Relaxed structures: Ti2HfCN2

Biaxial strain was applied to Ti2HfCN2 in the (11-20) plane. Positive strain is tensile. The atoms and the rest of the lattice relaxed, so that the only stress is the imposed one.

Ti2HfCN2 (P3m1), -1.5% biaxial strain in the (11-20) plane, relaxed in PBEsol (VASP):
{"group": "Cm", "cell": {"a": 5.258, "b": 3.109, "c": 7.373, "beta": 90.0}, "sites": [["C", "2a", 0.001, 0, 0.512], ["Hf", "2a", 0.1659, 0.5, 0.3344], ["N", "2a", 0.1666, 0.5, 0.8371], ["N", "2a", 0.3322, 0, 0.1528], ["Ti", "2a", 0.3343, 0, 0.674], ["Ti", "2a", 0.4999, 0.5, 0.9897]]}

Ti2HfCN2 (P3m1), -3% biaxial strain in the (11-20) plane, relaxed in PBEsol (VASP):
{"group": "Cm", "cell": {"a": 5.178, "b": 3.14, "c": 7.26, "beta": 90.0}, "sites": [["C", "2a", 0.0019, 0, 0.5123], ["Hf", "2a", 0.1652, 0.5, 0.3343], ["N", "2a", 0.1665, 0.5, 0.8371], ["N", "2a", 0.3312, 0, 0.1523], ["Ti", "2a", 0.3352, 0, 0.6746], ["Ti", "2a", 0.4999, 0.5, 0.9894]]}

Ti2HfCN2 (P3m1), -4.5% biaxial strain in the (11-20) plane, relaxed in PBEsol (VASP):
{"group": "Cm", "cell": {"a": 5.098, "b": 3.173, "c": 7.148, "beta": 90.0}, "sites": [["C", "2a", 0.003, 0, 0.5126], ["Hf", "2a", 0.1645, 0.5, 0.3342], ["N", "2a", 0.1665, 0.5, 0.8373], ["N", "2a", 0.3302, 0, 0.1518], ["Ti", "2a", 0.0001, 0, 0.989], ["Ti", "2a", 0.3358, 0, 0.6751]]}

Ti2HfCN2 (P3m1), -4.5% biaxial strain in the (11-20) plane, other dimensions held, relaxed in PBEsol (VASP):
{"group": "Cm", "cell": {"a": 5.098, "b": 3.082, "c": 7.148, "beta": 90.0}, "sites": [["C", "2a", 0.0017, 0, 0.5135], ["Hf", "2a", 0.1656, 0.5, 0.3338], ["N", "2a", 0.1665, 0.5, 0.8368], ["N", "2a", 0.3315, 0, 0.1511], ["Ti", "2a", 0.3349, 0, 0.6749], ["Ti", "2a", 0.4998, 0.5, 0.9898]]}
